Relaxed structures: Y2O3

Biaxial strain was applied to Y2O3 in the (010) plane. Positive strain is tensile. The atoms and the rest of the lattice relaxed, so that the only stress is the imposed one.

Y2O3 (P21/m), relaxed in LDA (CP2K):
{"group": "P2_1/m", "cell": {"a": 8.933, "b": 3.329, "c": 9.128, "beta": 106.28}, "sites": [["O", "2e", 0.0358, 0.25, 0.8996], ["O", "2e", 0.0927, 0.25, 0.433], ["O", "2e", 0.2381, 0.75, 0.7801], ["O", "2e", 0.3104, 0.75, 0.2571], ["O", "2e", 0.3926, 0.25, 0.0461], ["O", "2e", 0.4207, 0.75, 0.5975], ["Y", "2e", 0.0618, 0.25, 0.6719], ["Y", "2e", 0.1815, 0.75, 0.0139], ["Y", "2e", 0.3331, 0.25, 0.4147], ["Y", "2e", 0.4506, 0.25, 0.8148]]}

Y2O3 (P21/m), -0.75% biaxial strain in the (010) plane, relaxed in r2SCAN (VASP):
{"group": "P2_1/m", "cell": {"a": 9.033, "b": 3.398, "c": 9.213, "beta": 106.46}, "sites": [["O", "2e", 0.0361, 0.25, 0.8998], ["O", "2e", 0.0935, 0.25, 0.4329], ["O", "2e", 0.2368, 0.75, 0.7793], ["O", "2e", 0.3091, 0.75, 0.257], ["O", "2e", 0.3933, 0.25, 0.0466], ["O", "2e", 0.4205, 0.75, 0.5971], ["Y", "2e", 0.0608, 0.25, 0.6716], ["Y", "2e", 0.1809, 0.75, 0.0132], ["Y", "2e", 0.3335, 0.25, 0.4139], ["Y", "2e", 0.4505, 0.25, 0.8151]]}

Y2O3 (P21/m), -0.75% biaxial strain in the (010) plane, relaxed in PBEsol (Quantum ESPRESSO):
{"group": "P2_1/m", "cell": {"a": 8.967, "b": 3.378, "c": 9.151, "beta": 106.38}, "sites": [["O", "2e", 0.0358, 0.25, 0.8999], ["O", "2e", 0.093, 0.25, 0.4325], ["O", "2e", 0.2372, 0.75, 0.7793], ["O", "2e", 0.3102, 0.75, 0.2569], ["O", "2e", 0.3931, 0.25, 0.0465], ["O", "2e", 0.4198, 0.75, 0.5969], ["Y", "2e", 0.0612, 0.25, 0.6715], ["Y", "2e", 0.1809, 0.75, 0.0129], ["Y", "2e", 0.3338, 0.25, 0.4139], ["Y", "2e", 0.4507, 0.25, 0.8151]]}

Y2O3 (P21/m), -0.75% biaxial strain in the (010) plane, relaxed in LDA (CP2K):
{"group": "P2_1/m", "cell": {"a": 8.865, "b": 3.345, "c": 9.06, "beta": 106.28}, "sites": [["O", "2e", 0.0356, 0.25, 0.9], ["O", "2e", 0.0925, 0.25, 0.4327], ["O", "2e", 0.2376, 0.75, 0.7797], ["O", "2e", 0.311, 0.75, 0.2576], ["O", "2e", 0.3925, 0.25, 0.0463], ["O", "2e", 0.4196, 0.75, 0.5973], ["Y", "2e", 0.0613, 0.25, 0.6718], ["Y", "2e", 0.1815, 0.75, 0.0137], ["Y", "2e", 0.3333, 0.25, 0.4144], ["Y", "2e", 0.45, 0.25, 0.8145]]}

Y2O3 (P21/m), +0.75% biaxial strain in the (010) plane, relaxed in r2SCAN (VASP):
{"group": "P2_1/m", "cell": {"a": 9.17, "b": 3.37, "c": 9.352, "beta": 106.46}, "sites": [["O", "2e", 0.0372, 0.25, 0.8993], ["O", "2e", 0.0936, 0.25, 0.4332], ["O", "2e", 0.2377, 0.75, 0.7797], ["O", "2e", 0.3079, 0.75, 0.2563], ["O", "2e", 0.3939, 0.25, 0.0466], ["O", "2e", 0.4225, 0.75, 0.5972], ["Y", "2e", 0.0619, 0.25, 0.6719], ["Y", "2e", 0.1811, 0.75, 0.0137], ["Y", "2e", 0.3332, 0.25, 0.4144], ["Y", "2e", 0.4516, 0.25, 0.8156]]}

Y2O3 (P21/m), +0.75% biaxial strain in the (010) plane, relaxed in PBEsol (Quantum ESPRESSO):
{"group": "P2_1/m", "cell": {"a": 9.103, "b": 3.35, "c": 9.289, "beta": 106.38}, "sites": [["O", "2e", 0.0367, 0.25, 0.8993], ["O", "2e", 0.0932, 0.25, 0.4328], ["O", "2e", 0.2381, 0.75, 0.7797], ["O", "2e", 0.3091, 0.75, 0.2561], ["O", "2e", 0.3936, 0.25, 0.0463], ["O", "2e", 0.4218, 0.75, 0.597], ["Y", "2e", 0.0623, 0.25, 0.6718], ["Y", "2e", 0.1811, 0.75, 0.0134], ["Y", "2e", 0.3334, 0.25, 0.4145], ["Y", "2e", 0.4519, 0.25, 0.8157]]}

Y2O3 (P21/m), +0.75% biaxial strain in the (010) plane, relaxed in LDA (CP2K):
{"group": "P2_1/m", "cell": {"a": 8.999, "b": 3.315, "c": 9.197, "beta": 106.28}, "sites": [["O", "2e", 0.0361, 0.25, 0.8992], ["O", "2e", 0.0929, 0.25, 0.4332], ["O", "2e", 0.2385, 0.75, 0.7802], ["O", "2e", 0.3101, 0.75, 0.2566], ["O", "2e", 0.3928, 0.25, 0.0459], ["O", "2e", 0.4217, 0.75, 0.5975], ["Y", "2e", 0.0623, 0.25, 0.672], ["Y", "2e", 0.1815, 0.75, 0.0141], ["Y", "2e", 0.3329, 0.25, 0.4149], ["Y", "2e", 0.4512, 0.25, 0.8151]]}

Y2O3 (P21/m), +1.5% biaxial strain in the (010) plane, relaxed in r2SCAN (VASP):
{"group": "P2_1/m", "cell": {"a": 9.238, "b": 3.358, "c": 9.422, "beta": 106.46}, "sites": [["O", "2e", 0.0381, 0.25, 0.8993], ["O", "2e", 0.0935, 0.25, 0.4331], ["O", "2e", 0.2382, 0.75, 0.7798], ["O", "2e", 0.3072, 0.75, 0.256], ["O", "2e", 0.3943, 0.25, 0.0468], ["O", "2e", 0.4234, 0.75, 0.5972], ["Y", "2e", 0.0624, 0.25, 0.672], ["Y", "2e", 0.1813, 0.75, 0.014], ["Y", "2e", 0.3331, 0.25, 0.4146], ["Y", "2e", 0.452, 0.25, 0.8158]]}

Y2O3 (P21/m), +1.5% biaxial strain in the (010) plane, relaxed in PBEsol (Quantum ESPRESSO):
{"group": "P2_1/m", "cell": {"a": 9.17, "b": 3.337, "c": 9.358, "beta": 106.38}, "sites": [["O", "2e", 0.0375, 0.25, 0.8992], ["O", "2e", 0.0931, 0.25, 0.4329], ["O", "2e", 0.2386, 0.75, 0.7799], ["O", "2e", 0.3085, 0.75, 0.2557], ["O", "2e", 0.394, 0.25, 0.0464], ["O", "2e", 0.4228, 0.75, 0.5969], ["Y", "2e", 0.0628, 0.25, 0.6719], ["Y", "2e", 0.1813, 0.75, 0.0136], ["Y", "2e", 0.3334, 0.25, 0.4147], ["Y", "2e", 0.4523, 0.25, 0.816]]}

Y2O3 (P21/m), +1.5% biaxial strain in the (010) plane, relaxed in LDA (CP2K):
{"group": "P2_1/m", "cell": {"a": 9.066, "b": 3.302, "c": 9.265, "beta": 106.28}, "sites": [["O", "2e", 0.0367, 0.25, 0.8989], ["O", "2e", 0.0929, 0.25, 0.4333], ["O", "2e", 0.2389, 0.75, 0.7804], ["O", "2e", 0.3096, 0.75, 0.2563], ["O", "2e", 0.3931, 0.25, 0.0459], ["O", "2e", 0.4226, 0.75, 0.5975], ["Y", "2e", 0.0628, 0.25, 0.6722], ["Y", "2e", 0.1817, 0.75, 0.0143], ["Y", "2e", 0.3328, 0.25, 0.4151], ["Y", "2e", 0.4517, 0.25, 0.8153]]}

Y2O3 (P21/m), +1.5% biaxial strain in the (010) plane, other dimensions held, relaxed in r2SCAN (VASP):
{"group": "P2_1/m", "cell": {"a": 9.238, "b": 3.384, "c": 9.422, "beta": 106.46}, "sites": [["O", "2e", 0.0387, 0.25, 0.8999], ["O", "2e", 0.0933, 0.25, 0.4328], ["O", "2e", 0.2374, 0.75, 0.7799], ["O", "2e", 0.3072, 0.75, 0.2559], ["O", "2e", 0.395, 0.25, 0.0471], ["O", "2e", 0.4232, 0.75, 0.5964], ["Y", "2e", 0.0619, 0.25, 0.6719], ["Y", "2e", 0.1809, 0.75, 0.0136], ["Y", "2e", 0.3335, 0.25, 0.4141], ["Y", "2e", 0.4522, 0.25, 0.8164]]}

Y2O3 (P21/m), +1.5% biaxial strain in the (010) plane, other dimensions held, relaxed in PBEsol (Quantum ESPRESSO):
{"group": "P2_1/m", "cell": {"a": 9.17, "b": 3.364, "c": 9.358, "beta": 106.38}, "sites": [["O", "2e", 0.0381, 0.25, 0.8998], ["O", "2e", 0.0928, 0.25, 0.4324], ["O", "2e", 0.2378, 0.75, 0.78], ["O", "2e", 0.309, 0.75, 0.2554], ["O", "2e", 0.3948, 0.25, 0.0466], ["O", "2e", 0.4223, 0.75, 0.5959], ["Y", "2e", 0.0624, 0.25, 0.6717], ["Y", "2e", 0.1808, 0.75, 0.0131], ["Y", "2e", 0.3338, 0.25, 0.414], ["Y", "2e", 0.4525, 0.25, 0.8166]]}

Y2O3 (P21/m), +1.5% biaxial strain in the (010) plane, other dimensions held, relaxed in LDA (CP2K):
{"group": "P2_1/m", "cell": {"a": 9.066, "b": 3.329, "c": 9.265, "beta": 106.28}, "sites": [["O", "2e", 0.0374, 0.25, 0.8996], ["O", "2e", 0.0925, 0.25, 0.4328], ["O", "2e", 0.2382, 0.75, 0.7805], ["O", "2e", 0.31, 0.75, 0.256], ["O", "2e", 0.3938, 0.25, 0.0461], ["O", "2e", 0.4222, 0.75, 0.5964], ["Y", "2e", 0.0624, 0.25, 0.672], ["Y", "2e", 0.1812, 0.75, 0.0138], ["Y", "2e", 0.3333, 0.25, 0.4145], ["Y", "2e", 0.4518, 0.25, 0.8159]]}
